Relaxed structures: HfPtS2Se2

A uniaxial stress strained HfPtS2Se2 along [010]. Positive strain is tensile. Indices refer to the conventional cell of the ordered crystal (Pm). The atoms and the rest of the lattice relaxed, so that the only stress is the imposed one.

HfPtS2Se2 (Pm), -1% uniaxial strain along [010], relaxed in PBE+D3(BJ) (VASP):
{"group": "Pm", "cell": {"a": 5.811, "b": 3.613, "c": 5.96, "beta": 90.51}, "sites": [["Hf", "1b", 0.9741, 0.5, 0.4643], ["Pt", "1a", 0.0012, 0, 0.0205], ["S", "1a", 0.7119, 0, 0.3341], ["S", "1b", 0.7847, 0.5, 0.8546], ["Se", "1a", 0.2499, 0, 0.6746], ["Se", "1b", 0.2782, 0.5, 0.152]]}

HfPtS2Se2 (Pm), -2% uniaxial strain along [010], relaxed in PBE+D3(BJ) (VASP):
{"group": "Pm", "cell": {"a": 5.832, "b": 3.576, "c": 5.975, "beta": 90.17}, "sites": [["Hf", "1b", 0.9747, 0.5, 0.4641], ["Pt", "1a", 0.0011, 0, 0.0206], ["S", "1a", 0.7116, 0, 0.3344], ["S", "1b", 0.7843, 0.5, 0.8543], ["Se", "1a", 0.2495, 0, 0.6746], ["Se", "1b", 0.2789, 0.5, 0.1521]]}

HfPtS2Se2 (Pm), -3% uniaxial strain along [010], relaxed in PBE+D3(BJ) (VASP):
{"group": "Pm", "cell": {"a": 5.852, "b": 3.54, "c": 5.991, "beta": 90.15}, "sites": [["Hf", "1b", 0.9752, 0.5, 0.5361], ["Pt", "1a", 0.0009, 0, 0.9793], ["S", "1a", 0.7114, 0, 0.6653], ["S", "1b", 0.7839, 0.5, 0.1461], ["Se", "1a", 0.2491, 0, 0.3254], ["Se", "1b", 0.2796, 0.5, 0.8477]]}

HfPtS2Se2 (Pm), -3% uniaxial strain along [010], relaxed in r2SCAN+rVV10 (VASP):
{"group": "Pm", "cell": {"a": 6.051, "b": 3.55, "c": 6.061, "beta": 90.48}, "sites": [["Hf", "1b", 0.9751, 0.5, 0.53], ["Pt", "1a", 0.0024, 0, 0.9839], ["S", "1a", 0.7279, 0, 0.6687], ["S", "1b", 0.7902, 0.5, 0.144], ["Se", "1a", 0.2398, 0, 0.3259], ["Se", "1b", 0.2647, 0.5, 0.8475]]}

HfPtS2Se2 (Pm), -3% uniaxial strain along [010], other dimensions held, relaxed in PBE+D3(BJ) (VASP):
{"group": "Pm", "cell": {"a": 5.788, "b": 3.54, "c": 5.944, "beta": 90.86}, "sites": [["Hf", "1b", 0.9761, 0.5, 0.4636], ["Pt", "1a", 0, 0, 0.021], ["S", "1a", 0.7083, 0, 0.3321], ["S", "1b", 0.7796, 0.5, 0.8505], ["Se", "1a", 0.2534, 0, 0.6781], ["Se", "1b", 0.2827, 0.5, 0.1548]]}
